Monoclinic Y3PSbAs from first principles

Y3PSbAs was built from Y3PSb2 (P-3m1) by replacing 50% of the Sb by As in an ordered pattern.

Method
r2SCAN: meta-GGA DFT (our DFT code), gave the structure
PBEsol: plane-wave DFT (our DFT code), relaxed for itself
PET-OMAD-S: machine-learned potential, relaxed for itself

Computing times, on virtual CPUs of a shared AMD EPYC server
Method | k-points | One run
r2SCAN (our DFT code) | 7×7×7 | 2 min on 2 CPUs
r2SCAN (VASP) | 7×7×7 | not given
PBEsol (our DFT code) | 7×7×7 | 2.1 min on 1 CPU
r2SCAN+D3(BJ) (our DFT code) | 7×7×7 | 2.2 min on 2 CPUs
HSE06 (our DFT code) | 7×7×7 | 1.8 min on 16 CPUs
PET-OMAD-S | n/a | under 1 s on 1 CPU
One run is the wall time to compute the 12-atom cell from scratch, at fixed geometry with those k-points, plus any analysis of its bands, orbitals and charges, which differs between methods.

The formation energy's elemental references include orthorhombic P. The density of states is a broadened average over interpolated bands, and can be 20% or more from the value at the Fermi level itself.

Structure
data_Y3PSbAs
_symmetry_space_group_name_H-M 'C2/m'
_symmetry_Int_Tables_number 12
_cell_length_a 21.721
_cell_length_b 4.164
_cell_length_c 7.249
_cell_angle_alpha 90
_cell_angle_beta 109.42
_cell_angle_gamma 90
loop_
_atom_site_label
_atom_site_fract_x
_atom_site_fract_y
_atom_site_fract_z
P1 0.2522 0 0.2554
Y1 0 0 0
Y2 0 0.5 0.5
Y3 0.1702 0 0.4896
Y4 0.6753 0 0.0231
As1 0.5846 0 0.2501
Sb1 0.088 0 0.7556

Stability
At 0 K, PET-OMAD-S finds no imaginary vibration in a supercell of 24 atoms. Its r2SCAN energy of mixing from Y3PSb2 and Y3PAs2 in the P-3m1 structure is +24 meV/atom.

Properties
Formation energy (eV/atom): r2SCAN gives −1.673, PBEsol gives −1.456, PET-OMAD-S gives −1.464
Volume per atom (Å³): r2SCAN gives 25.76, PBEsol gives 24.69, PET-OMAD-S gives 24.68
Bulk modulus (GPa): PET-OMAD-S gives 75
Density of states within 0.4 eV of E_F (states/eV per atom): r2SCAN gives 0.12, PBEsol gives 0.17

It has no band gap in r2SCAN. It has none in HSE06 either.